Tetragonal Hf3VPt4 from first principles

This crystal was built from TaPd (P4/nmm) by replacing Ta by Hf, then replacing Pd by Pt, then replacing 25% of the Hf by V in an ordered pattern.

Structure relaxed by r2SCAN in our DFT code. Relaxed separately: PBEsol (our DFT code), the machine-learned potential PET-OMAD-S and OFR2 (VASP).

Computing times, on virtual CPUs of a shared AMD EPYC server
Method | k-points | One run
r2SCAN (our DFT code) | 8×8×8 | 2.6 min on 1 CPU
PBEsol (our DFT code) | 8×8×8 | 1.7 min on 1 CPU
OFR2 (VASP) | 8×8×8 | not given
PET-OMAD-S | n/a | under 1 s on 1 CPU
PBEsol+DMFT (w2dynamics) | 8×8×8 | not given
One run is the wall time to compute the 8-atom cell from scratch, at fixed geometry with those k-points, plus any analysis of its bands, orbitals and charges, which differs between methods. DMFT's k-points and times are for primitive cells, which can have fewer atoms, and one run covers its bands and all the iterations of its loop.

OFR2 is an orbital-free form of r2SCAN, made for metals, which takes the density's Laplacian in place of the kinetic energy density. The density of states is a broadened average over interpolated bands, and can be 20% or more from the value at the Fermi level itself.

Formation energy (eV/atom): r2SCAN gives −0.786, PBEsol gives −0.718, PET-OMAD-S gives −0.730, OFR2 gives −0.763
Volume per atom (Å³): r2SCAN gives 17.56, PBEsol gives 17.10, PET-OMAD-S gives 17.05, OFR2 gives 17.19
Bulk modulus (GPa): PET-OMAD-S gives 167
Density of states within 0.4 eV of E_F (states/eV per atom): r2SCAN gives 0.82, PBEsol gives 0.85, OFR2 gives 0.85

It has no band gap in r2SCAN, and the states at the Fermi level are mainly Hf d and V d. Dynamical mean-field theory (PBEsol+DMFT in w2dynamics; U = 4.9 eV and J = 0.64 eV on V d) describes the paramagnet at 600 K. Such results depend on U and J. The paramagnet is a Fermi liquid. It has a mass enhancement of 1.3 and unscreened d moments of up to 1.0 μB.

At 0 K, r2SCAN finds it unstable, with imaginary vibration at the zone centre (down to 28i cm⁻¹).

The crystal is tetragonal (I4mm). Its primitive cell in fractional coordinates:
a, b, c = 4.869, 4.869, 6.853 Å; α, β, γ = 110.81°, 110.81°, 90°
Pt 0.0659 0.0659 0.6319
Pt 0.5746 0.5746 0.6492
Pt 0.4246 0.9246 0.3493
Pt 0.9246 0.4246 0.3493
V 0.8305 0.8305 0.161
Hf 0.3348 0.3348 0.1697
Hf 0.6724 0.1724 0.8448
Hf 0.1724 0.6724 0.8448